Relaxed structures: Sr2HfRuO6

In Sr2HfRuO6, a fraction x of the Sr atoms was replaced by Pb. Every composition used one cell of 10 atoms with 2 of these sites, and the atoms and the lattice relaxed.

Pb2HfRuO6 (P4/mmm), spin-polarized, unstable to distortion according to a learned potential, relaxed in PBE (VASP):
{"group": "P4/mmm", "cell": {"a": 5.748, "c": 4.072}, "sites": [["Hf", "1c", 0.5, 0.5, 0], ["O", "1b", 0, 0, 0.5], ["O", "1d", 0.5, 0.5, 0.5], ["O", "4j", 0.2452, 0.2452, 0], ["Pb", "2e", 0, 0.5, 0.5], ["Ru", "1a", 0, 0, 0]]}
